Relaxed structures: Zr3TiC2Sn2

In Zr3TiC2Sn2, every Sn atom was replaced by Ga, Ge, In or Pb. Each began in the structure of Zr3TiC2Sn2, and the atoms and the lattice relaxed within its symmetry.

Zr3TiC2Sn2 (P3m1), relaxed in optB88-vdW (VASP):
{"group": "P3m1", "cell": {"a": 3.332, "c": 14.451}, "sites": [["C", "1c", "2/3", "1/3", 0.4256], ["C", "1c", "2/3", "1/3", 0.9117], ["Sn", "1a", 0, 0, 0.6822], ["Sn", "1b", "1/3", "2/3", 0.1693], ["Ti", "1b", "1/3", "2/3", 0.8389], ["Zr", "1a", 0, 0, 0.0003], ["Zr", "1a", 0, 0, 0.3378], ["Zr", "1b", "1/3", "2/3", 0.5133]]}

Zr3TiC2Sn2 (P3m1), relaxed in SOGGA11 (VASP):
{"group": "P3m1", "cell": {"a": 3.351, "c": 14.617}, "sites": [["C", "1c", "2/3", "1/3", 0.4252], ["C", "1c", "2/3", "1/3", 0.9144], ["Sn", "1a", 0, 0, 0.6812], ["Sn", "1b", "1/3", "2/3", 0.1696], ["Ti", "1b", "1/3", "2/3", 0.8393], ["Zr", "1a", 0, 0, 0.3401], ["Zr", "1a", 0, 0, 0.9987], ["Zr", "1b", "1/3", "2/3", 0.5104]]}

Zr3TiC2Sn2 (P3m1), relaxed in HISS+SOC (our DFT code):
{"group": "P3m1", "cell": {"a": 3.306, "c": 14.306}, "sites": [["C", "1c", "2/3", "1/3", 0.4257], ["C", "1c", "2/3", "1/3", 0.911], ["Sn", "1a", 0, 0, 0.6822], ["Sn", "1b", "1/3", "2/3", 0.1695], ["Ti", "1b", "1/3", "2/3", 0.8391], ["Zr", "1a", 0, 0, 0.0005], ["Zr", "1a", 0, 0, 0.3384], ["Zr", "1b", "1/3", "2/3", 0.5127]]}

Zr3TiC2Sn2 (P3m1), relaxed in WC (SIESTA):
{"group": "P3m1", "cell": {"a": 3.297, "c": 14.439}, "sites": [["C", "1c", "2/3", "1/3", 0.4257], ["C", "1c", "2/3", "1/3", 0.9116], ["Sn", "1a", 0, 0, 0.6824], ["Sn", "1b", "1/3", "2/3", 0.1691], ["Ti", "1b", "1/3", "2/3", 0.8389], ["Zr", "1a", 0, 0, 0.0001], ["Zr", "1a", 0, 0, 0.3378], ["Zr", "1b", "1/3", "2/3", 0.5134]]}

Zr3TiC2Ga2 (P3m1), relaxed in PBEsol (our DFT code):
{"group": "P3m1", "cell": {"a": 3.241, "c": 13.917}, "sites": [["C", "1c", "2/3", "1/3", 0.4255], ["C", "1c", "2/3", "1/3", 0.9112], ["Ga", "1a", 0, 0, 0.6817], ["Ga", "1b", "1/3", "2/3", 0.1692], ["Ti", "1b", "1/3", "2/3", 0.8352], ["Zr", "1a", 0, 0, 0.0044], ["Zr", "1a", 0, 0, 0.3346], ["Zr", "1b", "1/3", "2/3", 0.5171]]}

Zr3TiC2Ga2 (P3m1), relaxed in SOGGA11 (VASP):
{"group": "P3m1", "cell": {"a": 3.293, "c": 14.188}, "sites": [["C", "1c", "2/3", "1/3", 0.4252], ["C", "1c", "2/3", "1/3", 0.914], ["Ga", "1a", 0, 0, 0.6809], ["Ga", "1b", "1/3", "2/3", 0.1695], ["Ti", "1b", "1/3", "2/3", 0.8358], ["Zr", "1a", 0, 0, 0.0028], ["Zr", "1a", 0, 0, 0.3365], ["Zr", "1b", "1/3", "2/3", 0.5144]]}

Zr3TiC2Ga2 (P3m1), relaxed in HISS+SOC (our DFT code):
{"group": "P3m1", "cell": {"a": 3.249, "c": 13.952}, "sites": [["C", "1c", "2/3", "1/3", 0.4253], ["C", "1c", "2/3", "1/3", 0.9106], ["Ga", "1a", 0, 0, 0.6818], ["Ga", "1b", "1/3", "2/3", 0.1693], ["Ti", "1b", "1/3", "2/3", 0.8358], ["Zr", "1a", 0, 0, 0.0046], ["Zr", "1a", 0, 0, 0.3349], ["Zr", "1b", "1/3", "2/3", 0.5167]]}

Zr3TiC2Ge2 (P3m1), relaxed in PBEsol (our DFT code):
{"group": "P3m1", "cell": {"a": 3.242, "c": 13.498}, "sites": [["C", "1c", "2/3", "1/3", 0.4261], ["C", "1c", "2/3", "1/3", 0.9107], ["Ge", "1a", 0, 0, 0.6827], ["Ge", "1b", "1/3", "2/3", 0.1691], ["Ti", "1b", "1/3", "2/3", 0.8306], ["Zr", "1a", 0, 0, 0.0075], ["Zr", "1a", 0, 0, 0.3309], ["Zr", "1b", "1/3", "2/3", 0.5214]]}

Zr3TiC2Ge2 (P3m1), relaxed in SOGGA11 (VASP):
{"group": "P3m1", "cell": {"a": 3.303, "c": 13.632}, "sites": [["C", "1c", "2/3", "1/3", 0.4256], ["C", "1c", "2/3", "1/3", 0.9138], ["Ge", "1a", 0, 0, 0.6815], ["Ge", "1b", "1/3", "2/3", 0.1694], ["Ti", "1b", "1/3", "2/3", 0.8308], ["Zr", "1a", 0, 0, 0.0066], ["Zr", "1a", 0, 0, 0.3323], ["Zr", "1b", "1/3", "2/3", 0.519]]}

Zr3TiC2Ge2 (P3m1), relaxed in HISS+SOC (our DFT code):
{"group": "P3m1", "cell": {"a": 3.25, "c": 13.509}, "sites": [["C", "1c", "2/3", "1/3", 0.4261], ["C", "1c", "2/3", "1/3", 0.91], ["Ge", "1a", 0, 0, 0.6827], ["Ge", "1b", "1/3", "2/3", 0.1693], ["Ti", "1b", "1/3", "2/3", 0.8314], ["Zr", "1a", 0, 0, 0.0073], ["Zr", "1a", 0, 0, 0.3316], ["Zr", "1b", "1/3", "2/3", 0.5206]]}

Zr3TiC2In2 (P3m1), relaxed in SOGGA11 (VASP):
{"group": "P3m1", "cell": {"a": 3.332, "c": 15.078}, "sites": [["C", "1c", "2/3", "1/3", 0.425], ["C", "1c", "2/3", "1/3", 0.9146], ["In", "1a", 0, 0, 0.6807], ["In", "1b", "1/3", "2/3", 0.1697], ["Ti", "1b", "1/3", "2/3", 0.8425], ["Zr", "1a", 0, 0, 0.3431], ["Zr", "1a", 0, 0, 0.9963], ["Zr", "1b", "1/3", "2/3", 0.5073]]}

Zr3TiC2In2 (P3m1), relaxed in HISS+SOC (our DFT code):
{"group": "P3m1", "cell": {"a": 3.287, "c": 14.76}, "sites": [["C", "1c", "2/3", "1/3", 0.4252], ["C", "1c", "2/3", "1/3", 0.9113], ["In", "1a", 0, 0, 0.6816], ["In", "1b", "1/3", "2/3", 0.1694], ["Ti", "1b", "1/3", "2/3", 0.8423], ["Zr", "1a", 0, 0, 0.3413], ["Zr", "1a", 0, 0, 0.9983], ["Zr", "1b", "1/3", "2/3", 0.5097]]}

Zr3TiC2Pb2 (P3m1), relaxed in PBEsol (our DFT code):
{"group": "P3m1", "cell": {"a": 3.325, "c": 14.57}, "sites": [["C", "1c", "2/3", "1/3", 0.4254], ["C", "1c", "2/3", "1/3", 0.912], ["Pb", "1a", 0, 0, 0.6819], ["Pb", "1b", "1/3", "2/3", 0.1694], ["Ti", "1b", "1/3", "2/3", 0.842], ["Zr", "1a", 0, 0, 0.3407], ["Zr", "1a", 0, 0, 0.9977], ["Zr", "1b", "1/3", "2/3", 0.51]]}

Zr3TiC2Pb2 (P3m1), relaxed in optB88-vdW (VASP):
{"group": "P3m1", "cell": {"a": 3.367, "c": 14.674}, "sites": [["C", "1c", "2/3", "1/3", 0.4253], ["C", "1c", "2/3", "1/3", 0.912], ["Pb", "1a", 0, 0, 0.6819], ["Pb", "1b", "1/3", "2/3", 0.1694], ["Ti", "1b", "1/3", "2/3", 0.8422], ["Zr", "1a", 0, 0, 0.341], ["Zr", "1a", 0, 0, 0.9975], ["Zr", "1b", "1/3", "2/3", 0.5097]]}

Zr3TiC2Pb2 (P3m1), relaxed in SOGGA11 (VASP):
{"group": "P3m1", "cell": {"a": 3.373, "c": 14.783}, "sites": [["C", "1c", "2/3", "1/3", 0.4251], ["C", "1c", "2/3", "1/3", 0.9147], ["Pb", "1a", 0, 0, 0.681], ["Pb", "1b", "1/3", "2/3", 0.1697], ["Ti", "1b", "1/3", "2/3", 0.8416], ["Zr", "1a", 0, 0, 0.3422], ["Zr", "1a", 0, 0, 0.9968], ["Zr", "1b", "1/3", "2/3", 0.508]]}

Zr3TiC2Pb2 (P3m1), relaxed in HSE06 (our DFT code):
{"group": "P3m1", "cell": {"a": 3.346, "c": 14.535}, "sites": [["C", "1c", "2/3", "1/3", 0.4255], ["C", "1c", "2/3", "1/3", 0.9117], ["Pb", "1a", 0, 0, 0.6817], ["Pb", "1b", "1/3", "2/3", 0.1697], ["Ti", "1b", "1/3", "2/3", 0.8417], ["Zr", "1a", 0, 0, 0.3407], ["Zr", "1a", 0, 0, 0.998], ["Zr", "1b", "1/3", "2/3", 0.5101]]}

Zr3TiC2Pb2 (P3m1), relaxed in HISS+SOC (our DFT code):
{"group": "P3m1", "cell": {"a": 3.341, "c": 14.424}, "sites": [["C", "1c", "2/3", "1/3", 0.4255], ["C", "1c", "2/3", "1/3", 0.9112], ["Pb", "1a", 0, 0, 0.6819], ["Pb", "1b", "1/3", "2/3", 0.1696], ["Ti", "1b", "1/3", "2/3", 0.8415], ["Zr", "1a", 0, 0, 0.3405], ["Zr", "1a", 0, 0, 0.9982], ["Zr", "1b", "1/3", "2/3", 0.5105]]}

Zr3TiC2Pb2 (P3m1), relaxed in WC (SIESTA):
{"group": "P3m1", "cell": {"a": 3.333, "c": 14.659}, "sites": [["C", "1c", "2/3", "1/3", 0.4254], ["C", "1c", "2/3", "1/3", 0.9119], ["Pb", "1a", 0, 0, 0.682], ["Pb", "1b", "1/3", "2/3", 0.1693], ["Ti", "1b", "1/3", "2/3", 0.8422], ["Zr", "1a", 0, 0, 0.3411], ["Zr", "1a", 0, 0, 0.9973], ["Zr", "1b", "1/3", "2/3", 0.5098]]}

Zr3TiC2Ga2 (P3m1), held on the lattice of Zr3TiC2Sn2, relaxed in r2SCAN (our DFT code):
{"group": "P3m1", "cell": {"a": 3.326, "c": 14.428}, "sites": [["C", "1c", "2/3", "1/3", 0.425], ["C", "1c", "2/3", "1/3", 0.9121], ["Ga", "1a", 0, 0, 0.681], ["Ga", "1b", "1/3", "2/3", 0.1693], ["Ti", "1b", "1/3", "2/3", 0.838], ["Zr", "1a", 0, 0, 0.0028], ["Zr", "1a", 0, 0, 0.3367], ["Zr", "1b", "1/3", "2/3", 0.5141]]}

Zr3TiC2Ga2 (P3m1), held on the lattice of Zr3TiC2Sn2, relaxed in PBEsol (our DFT code):
{"group": "P3m1", "cell": {"a": 3.286, "c": 14.391}, "sites": [["C", "1c", "2/3", "1/3", 0.4252], ["C", "1c", "2/3", "1/3", 0.9121], ["Ga", "1a", 0, 0, 0.6811], ["Ga", "1b", "1/3", "2/3", 0.1694], ["Ti", "1b", "1/3", "2/3", 0.8381], ["Zr", "1a", 0, 0, 0.0023], ["Zr", "1a", 0, 0, 0.337], ["Zr", "1b", "1/3", "2/3", 0.5139]]}

Zr3TiC2Ga2 (P3m1), held on the lattice of Zr3TiC2Sn2, relaxed in SOGGA11 (VASP):
{"group": "P3m1", "cell": {"a": 3.351, "c": 14.616}, "sites": [["C", "1c", "2/3", "1/3", 0.425], ["C", "1c", "2/3", "1/3", 0.9149], ["Ga", "1a", 0, 0, 0.6804], ["Ga", "1b", "1/3", "2/3", 0.1697], ["Ti", "1b", "1/3", "2/3", 0.8382], ["Zr", "1a", 0, 0, 0.0005], ["Zr", "1a", 0, 0, 0.3389], ["Zr", "1b", "1/3", "2/3", 0.5115]]}

Zr3TiC2Ga2 (P3m1), held on the lattice of Zr3TiC2Sn2, relaxed in HISS+SOC (our DFT code):
{"group": "P3m1", "cell": {"a": 3.306, "c": 14.307}, "sites": [["C", "1c", "2/3", "1/3", 0.425], ["C", "1c", "2/3", "1/3", 0.9114], ["Ga", "1a", 0, 0, 0.6814], ["Ga", "1b", "1/3", "2/3", 0.1693], ["Ti", "1b", "1/3", "2/3", 0.8381], ["Zr", "1a", 0, 0, 0.003], ["Zr", "1a", 0, 0, 0.3367], ["Zr", "1b", "1/3", "2/3", 0.5141]]}
